Relaxed structures: Mg2SiS4

In Mg2SiS4, a fraction x of the Mg atoms was replaced by Zn. Every composition used one cell of 14 atoms with 4 of these sites, and the atoms and the lattice relaxed.

Mg2SiS4 (Fd-3m), relaxed in BEEF-vdW (VASP):
{"group": "Fd-3m", "origin": 2, "cell": {"a": 10.228}, "sites": [["Mg", "16c", 0, 0, 0], ["S", "32e", 0.0023, 0.0023, 0.7477], ["Si", "8b", 0.125, 0.125, 0.625]]}

Mg3ZnSi2S8 (R-3m), relaxed in PBEsol (our DFT code):
{"group": "R-3m", "cell": {"a": 7.115, "c": 17.534}, "sites": [["Mg", "9d", 0, 0.5, 0.5], ["S", "6c", 0, 0, 0.2521], ["S", "18h", 0.0009, 0.5004, 0.2517], ["Si", "6c", 0, 0, 0.3748], ["Zn", "3a", 0, 0, 0]]}

MgZnSiS4 (Imma), relaxed in r2SCAN (our DFT code):
{"group": "Imma", "cell": {"a": 7.09, "b": 7.148, "c": 10.107}, "sites": [["Mg", "4c", 0.25, 0.25, 0.25], ["S", "8h", 0, 0.0052, 0.7512], ["S", "8i", 0.2484, 0.25, 0.5017], ["Si", "4e", 0, 0.25, 0.8751], ["Zn", "4b", 0, 0, 0.5]]}

MgZnSiS4 (Imma), relaxed in PBEsol (our DFT code):
{"group": "Imma", "cell": {"a": 7.044, "b": 7.121, "c": 10.064}, "sites": [["Mg", "4c", 0.25, 0.25, 0.25], ["S", "8h", 0, 0.005, 0.7504], ["S", "8i", 0.2458, 0.25, 0.5012], ["Si", "4e", 0, 0.25, 0.8755], ["Zn", "4b", 0, 0, 0.5]]}

MgZnSiS4 (Imma), relaxed in BEEF-vdW (VASP):
{"group": "Imma", "cell": {"a": 7.161, "b": 7.199, "c": 10.203}, "sites": [["Mg", "4c", 0.25, 0.25, 0.25], ["S", "8h", 0, 0.0051, 0.7523], ["S", "8i", 0.2499, 0.25, 0.9987], ["Si", "4e", 0, 0.25, 0.8753], ["Zn", "4b", 0, 0, 0.5]]}

MgZn3Si2S8 (R-3m), relaxed in PBEsol (our DFT code):
{"group": "R-3m", "cell": {"a": 7.084, "c": 17.166}, "sites": [["Mg", "3b", 0, 0, 0.5], ["S", "6c", 0, 0, 0.2537], ["S", "18h", 0.0029, 0.5014, 0.7492], ["Si", "6c", 0, 0, 0.1257], ["Zn", "9e", 0, 0.5, 0]]}

Zn2SiS4 (Fd-3m), relaxed in PBEsol (our DFT code):
{"group": "Fd-3m", "origin": 2, "cell": {"a": 9.932}, "sites": [["S", "32e", 0.0012, 0.0012, 0.2488], ["Si", "8b", 0.125, 0.125, 0.625], ["Zn", "16c", 0, 0, 0]]}

Zn2SiS4 (Fd-3m), relaxed in BEEF-vdW (VASP):
{"group": "Fd-3m", "origin": 2, "cell": {"a": 10.106}, "sites": [["S", "32e", 0.0004, 0.0004, 0.7496], ["Si", "8b", 0.125, 0.125, 0.625], ["Zn", "16c", 0, 0, 0]]}
